Relaxed structures: LaPdGaAl

In LaPdGaAl, every Al atom was replaced by Si, Zn or Sn. Each began in the structure of LaPdGaAl, and the atoms and the lattice relaxed within its symmetry.

LaPdGaAl (R3m), relaxed in optB88-vdW (VASP):
{"group": "R3m", "cell": {"a": 4.288, "c": 16.447}, "sites": [["Al", "3a", 0, 0, 0.2063], ["Ga", "3a", 0, 0, 0.786], ["La", "3a", 0, 0, 0.0002], ["Pd", "3a", 0, 0, 0.5035]]}

LaPdGaSi (R3m), relaxed in PBEsol (our DFT code):
{"group": "R3m", "cell": {"a": 4.189, "c": 15.862}, "sites": [["Ga", "3a", 0, 0, 0.2152], ["La", "3a", 0, 0, 0.0031], ["Pd", "3a", 0, 0, 0.4924], ["Si", "3a", 0, 0, 0.7933]]}

LaPdGaSi (R3m), relaxed in optB88-vdW (VASP):
{"group": "R3m", "cell": {"a": 4.244, "c": 16.086}, "sites": [["Ga", "3a", 0, 0, 0.217], ["La", "3a", 0, 0, 0.0035], ["Pd", "3a", 0, 0, 0.4918], ["Si", "3a", 0, 0, 0.7918]]}

LaPdGaZn (R3m), relaxed in PBEsol (our DFT code):
{"group": "R3m", "cell": {"a": 4.292, "c": 15.408}, "sites": [["Ga", "3a", 0, 0, 0.7893], ["La", "3a", 0, 0, 0.9993], ["Pd", "3a", 0, 0, 0.5023], ["Zn", "3a", 0, 0, 0.2051]]}

LaPdGaZn (R3m), relaxed in optB88-vdW (VASP):
{"group": "R3m", "cell": {"a": 4.352, "c": 15.605}, "sites": [["Ga", "3a", 0, 0, 0.213], ["La", "3a", 0, 0, 0.0005], ["Pd", "3a", 0, 0, 0.4985], ["Zn", "3a", 0, 0, 0.7921]]}

LaPdGaSn (R3m), relaxed in PBEsol (our DFT code):
{"group": "R3m", "cell": {"a": 4.39, "c": 16.308}, "sites": [["Ga", "3a", 0, 0, 0.2161], ["La", "3a", 0, 0, 0.9944], ["Pd", "3a", 0, 0, 0.5085], ["Sn", "3a", 0, 0, 0.7849]]}

LaPdGaSn (R3m), relaxed in optB88-vdW (VASP):
{"group": "R3m", "cell": {"a": 4.449, "c": 16.528}, "sites": [["Ga", "3a", 0, 0, 0.2177], ["La", "3a", 0, 0, 0.9937], ["Pd", "3a", 0, 0, 0.5086], ["Sn", "3a", 0, 0, 0.784]]}

LaPdGaSn (R3m), held on the lattice of LaPdGaAl, relaxed in r2SCAN (our DFT code):
{"group": "R3m", "cell": {"a": 4.272, "c": 16.526}, "sites": [["Ga", "3a", 0, 0, 0.7842], ["La", "3a", 0, 0, 0.0061], ["Pd", "3a", 0, 0, 0.4902], ["Sn", "3a", 0, 0, 0.2155]]}

LaPdGaSn (R3m), held on the lattice of LaPdGaAl, relaxed in PBEsol (our DFT code):
{"group": "R3m", "cell": {"a": 4.247, "c": 16.194}, "sites": [["Ga", "3a", 0, 0, 0.2168], ["La", "3a", 0, 0, 0.9942], ["Pd", "3a", 0, 0, 0.5098], ["Sn", "3a", 0, 0, 0.7831]]}

LaPdGaSn (R3m), held on the lattice of LaPdGaAl, relaxed in optB88-vdW (VASP):
{"group": "R3m", "cell": {"a": 4.288, "c": 16.447}, "sites": [["Ga", "3a", 0, 0, 0.2181], ["La", "3a", 0, 0, 0.9936], ["Pd", "3a", 0, 0, 0.5101], ["Sn", "3a", 0, 0, 0.7823]]}
